Relaxed structures: SnGe6Si

In SnGe6Si, every Ge atom was replaced by C or Pb. Each began in the structure of SnGe6Si, and the atoms and the lattice relaxed within its symmetry.

SnGe6Si (P3m1), relaxed in r2SCAN-L (VASP):
{"group": "P3m1", "cell": {"a": 4.088, "c": 13.444}, "sites": [["Ge", "1a", 0, 0, 0.0837], ["Ge", "1a", 0, 0, 0.4104], ["Ge", "1a", 0, 0, 0.5948], ["Ge", "1a", 0, 0, 0.901], ["Ge", "1c", "2/3", "1/3", 0.6542], ["Ge", "1c", "2/3", "1/3", 0.8404], ["Si", "1b", "1/3", "2/3", 0.355], ["Sn", "1b", "1/3", "2/3", 0.1605]]}

SnGe6Si (P3m1), relaxed in HSEsol (our DFT code):
{"group": "P3m1", "cell": {"a": 4.031, "c": 13.261}, "sites": [["Ge", "1a", 0, 0, 0.0833], ["Ge", "1a", 0, 0, 0.4109], ["Ge", "1a", 0, 0, 0.5951], ["Ge", "1a", 0, 0, 0.9007], ["Ge", "1c", "2/3", "1/3", 0.6552], ["Ge", "1c", "2/3", "1/3", 0.8408], ["Si", "1b", "1/3", "2/3", 0.3546], ["Sn", "1b", "1/3", "2/3", 0.1595]]}

SnGe6Si (P3m1), relaxed in HSE06 (our DFT code):
{"group": "P3m1", "cell": {"a": 4.067, "c": 13.373}, "sites": [["Ge", "1a", 0, 0, 0.0836], ["Ge", "1a", 0, 0, 0.4107], ["Ge", "1a", 0, 0, 0.595], ["Ge", "1a", 0, 0, 0.9008], ["Ge", "1c", "2/3", "1/3", 0.6552], ["Ge", "1c", "2/3", "1/3", 0.8408], ["Si", "1b", "1/3", "2/3", 0.3545], ["Sn", "1b", "1/3", "2/3", 0.1595]]}

SnGe6Si (P3m1), relaxed in optB88-vdW (CP2K):
{"group": "P3m1", "cell": {"a": 4.142, "c": 13.611}, "sites": [["Ge", "1a", 0, 0, 0.0835], ["Ge", "1a", 0, 0, 0.4107], ["Ge", "1a", 0, 0, 0.5949], ["Ge", "1a", 0, 0, 0.9007], ["Ge", "1c", "2/3", "1/3", 0.6545], ["Ge", "1c", "2/3", "1/3", 0.8406], ["Si", "1b", "1/3", "2/3", 0.3549], ["Sn", "1b", "1/3", "2/3", 0.16]]}

SnC6Si (P3m1), relaxed in PBEsol (our DFT code):
{"group": "P3m1", "cell": {"a": 2.904, "c": 10.093}, "sites": [["C", "1a", 0, 0, 0.0207], ["C", "1a", 0, 0, 0.4635], ["C", "1a", 0, 0, 0.6157], ["C", "1a", 0, 0, 0.8763], ["C", "1c", "2/3", "1/3", 0.6694], ["C", "1c", "2/3", "1/3", 0.8212], ["Si", "1b", "1/3", "2/3", 0.393], ["Sn", "1b", "1/3", "2/3", 0.1402]]}

SnC6Si (P3m1), relaxed in HSEsol (our DFT code):
{"group": "P3m1", "cell": {"a": 2.908, "c": 9.973}, "sites": [["C", "1a", 0, 0, 0.024], ["C", "1a", 0, 0, 0.4615], ["C", "1a", 0, 0, 0.6158], ["C", "1a", 0, 0, 0.8774], ["C", "1c", "2/3", "1/3", 0.6694], ["C", "1c", "2/3", "1/3", 0.8229], ["Si", "1b", "1/3", "2/3", 0.393], ["Sn", "1b", "1/3", "2/3", 0.1361]]}

SnC6Si (P3m1), relaxed in HSE06 (our DFT code):
{"group": "P3m1", "cell": {"a": 2.925, "c": 10.006}, "sites": [["C", "1a", 0, 0, 0.0241], ["C", "1a", 0, 0, 0.4613], ["C", "1a", 0, 0, 0.6157], ["C", "1a", 0, 0, 0.8776], ["C", "1c", "2/3", "1/3", 0.6695], ["C", "1c", "2/3", "1/3", 0.8228], ["Si", "1b", "1/3", "2/3", 0.3933], ["Sn", "1b", "1/3", "2/3", 0.1357]]}

SnPb6Si (P3m1), unstable to distortion according to a learned potential, relaxed in PBEsol (our DFT code):
{"group": "P3m1", "cell": {"a": 4.684, "c": 15.716}, "sites": [["Pb", "1a", 0, 0, 0.1062], ["Pb", "1a", 0, 0, 0.3877], ["Pb", "1a", 0, 0, 0.5777], ["Pb", "1a", 0, 0, 0.918], ["Pb", "1c", "2/3", "1/3", 0.6528], ["Pb", "1c", "2/3", "1/3", 0.8437], ["Si", "1b", "1/3", "2/3", 0.3405], ["Sn", "1b", "1/3", "2/3", 0.1735]]}

SnPb6Si (P3m1), unstable to distortion according to a learned potential, relaxed in HSEsol (our DFT code):
{"group": "P3m1", "cell": {"a": 4.655, "c": 15.485}, "sites": [["Pb", "1a", 0, 0, 0.1056], ["Pb", "1a", 0, 0, 0.3896], ["Pb", "1a", 0, 0, 0.5802], ["Pb", "1a", 0, 0, 0.9165], ["Pb", "1c", "2/3", "1/3", 0.6527], ["Pb", "1c", "2/3", "1/3", 0.8439], ["Si", "1b", "1/3", "2/3", 0.3403], ["Sn", "1b", "1/3", "2/3", 0.1712]]}

SnPb6Si (P3m1), unstable to distortion according to a learned potential, relaxed in HSE06 (our DFT code):
{"group": "P3m1", "cell": {"a": 4.717, "c": 15.657}, "sites": [["Pb", "1a", 0, 0, 0.1061], ["Pb", "1a", 0, 0, 0.3889], ["Pb", "1a", 0, 0, 0.5801], ["Pb", "1a", 0, 0, "11/12"], ["Pb", "1c", "2/3", "1/3", 0.6524], ["Pb", "1c", "2/3", "1/3", 0.8441], ["Si", "1b", "1/3", "2/3", 0.3402], ["Sn", "1b", "1/3", "2/3", 0.1715]]}

SnPb6Si (P3m1), unstable to distortion according to a learned potential, relaxed in optB88-vdW (CP2K):
{"group": "P3m1", "cell": {"a": 4.818, "c": 16.087}, "sites": [["Pb", "1a", 0, 0, 0.1063], ["Pb", "1a", 0, 0, 0.3881], ["Pb", "1a", 0, 0, 0.5787], ["Pb", "1a", 0, 0, 0.9173], ["Pb", "1c", "2/3", "1/3", 0.6522], ["Pb", "1c", "2/3", "1/3", 0.8442], ["Si", "1b", "1/3", "2/3", 0.34], ["Sn", "1b", "1/3", "2/3", 0.1733]]}
